Relaxed structures: NaLa2TlSe4

In NaLa2TlSe4, a fraction x of the Se atoms was replaced by S. Every composition used one cell of 8 atoms with 4 of these sites, and the atoms and the lattice relaxed.

NaLa2TlSe4 (P2/m), relaxed in PBEsol (VASP):
{"group": "P2/m", "cell": {"a": 7.538, "b": 4.349, "c": 7.661, "beta": 109.25}, "sites": [["La", "1f", 0, 0.5, 0.5], ["La", "1g", 0.5, 0, 0.5], ["Na", "1a", 0, 0, 0], ["Se", "2m", 0.2387, 0, 0.7217], ["Se", "2n", 0.255, 0.5, 0.2738], ["Tl", "1e", 0.5, 0.5, 0]]}

NaLa2TlSe4 (P2/m), relaxed in WC (SIESTA):
{"group": "P2/m", "cell": {"a": 7.562, "b": 4.364, "c": 7.704, "beta": 109.17}, "sites": [["La", "1f", 0, 0.5, 0.5], ["La", "1g", 0.5, 0, 0.5], ["Na", "1a", 0, 0, 0], ["Se", "2m", 0.2382, 0, 0.7224], ["Se", "2n", 0.2544, 0.5, 0.2735], ["Tl", "1e", 0.5, 0.5, 0]]}

NaLa2TlSe3S (Pm), relaxed in r2SCAN (VASP):
{"group": "Pm", "cell": {"a": 7.587, "b": 4.358, "c": 7.773, "beta": 110.43}, "sites": [["La", "1a", 0.5, 0, 0.5023], ["La", "1b", 0.0092, 0.5, 0.5083], ["Na", "1a", 0.9905, 0, 0.0093], ["S", "1a", 0.2412, 0, 0.6999], ["Se", "1a", 0.7596, 0, 0.2793], ["Se", "1b", 0.2507, 0.5, 0.27], ["Se", "1b", 0.7546, 0.5, 0.7335], ["Tl", "1b", 0.4943, 0.5, 0.9974]]}

NaLa2TlSe2S2 (P2/m), relaxed in r2SCAN (VASP):
{"group": "P2/m", "cell": {"a": 7.504, "b": 4.345, "c": 7.593, "beta": 107.19}, "sites": [["La", "1f", 0, 0.5, 0.5], ["La", "1g", 0.5, 0, 0.5], ["Na", "1a", 0, 0, 0], ["S", "2n", 0.267, 0.5, 0.2939], ["Se", "2m", 0.2303, 0, 0.7309], ["Tl", "1e", 0.5, 0.5, 0]]}

NaLa2TlSe2S2 (P2/m), relaxed in HSE06 (VASP):
{"group": "P2/m", "cell": {"a": 7.483, "b": 4.337, "c": 7.626, "beta": 106.89}, "sites": [["La", "1f", 0, 0.5, 0.5], ["La", "1g", 0.5, 0, 0.5], ["Na", "1a", 0, 0, 0], ["S", "2n", 0.2687, 0.5, 0.2965], ["Se", "2m", 0.2296, 0, 0.7299], ["Tl", "1e", 0.5, 0.5, 0]]}

NaLa2TlSe2S2 (P2/m), relaxed in WC (SIESTA):
{"group": "P2/m", "cell": {"a": 7.441, "b": 4.306, "c": 7.525, "beta": 107.35}, "sites": [["La", "1f", 0, 0.5, 0.5], ["La", "1g", 0.5, 0, 0.5], ["Na", "1a", 0, 0, 0], ["S", "2n", 0.2663, 0.5, 0.2917], ["Se", "2m", 0.2321, 0, 0.7319], ["Tl", "1e", 0.5, 0.5, 0]]}

NaLa2TlSeS3 (Pm), relaxed in r2SCAN (VASP):
{"group": "Pm", "cell": {"a": 7.446, "b": 4.306, "c": 7.525, "beta": 108.25}, "sites": [["La", "1a", 0.4997, 0, 0.5075], ["La", "1b", 0.0047, 0.5, 0.5052], ["Na", "1a", 0.0035, 0, 0.996], ["S", "1a", 0.2278, 0, 0.7144], ["S", "1b", 0.2654, 0.5, 0.2912], ["S", "1b", 0.7427, 0.5, 0.7184], ["Se", "1a", 0.7631, 0, 0.2681], ["Tl", "1b", 0.4931, 0.5, 0.9991]]}

NaLa2TlSeS3 (Pm), relaxed in HSE06 (VASP):
{"group": "Pm", "cell": {"a": 7.426, "b": 4.298, "c": 7.568, "beta": 108.02}, "sites": [["La", "1a", 0.4996, 0, 0.507], ["La", "1b", 0.0055, 0.5, 0.5057], ["Na", "1a", 0.0003, 0, 0.995], ["S", "1a", 0.2279, 0, 0.7128], ["S", "1b", 0.2671, 0.5, 0.2936], ["S", "1b", 0.7414, 0.5, 0.7159], ["Se", "1a", 0.7641, 0, 0.2696], ["Tl", "1b", 0.4941, 0.5, 0.0005]]}

NaLa2TlS4 (P2/m), relaxed in PBEsol (VASP):
{"group": "P2/m", "cell": {"a": 7.308, "b": 4.215, "c": 7.379, "beta": 109.42}, "sites": [["La", "1f", 0, 0.5, 0.5], ["La", "1g", 0.5, 0, 0.5], ["Na", "1a", 0, 0, 0], ["S", "2m", 0.2363, 0, 0.7154], ["S", "2n", 0.2561, 0.5, 0.2791], ["Tl", "1e", 0.5, 0.5, 0]]}
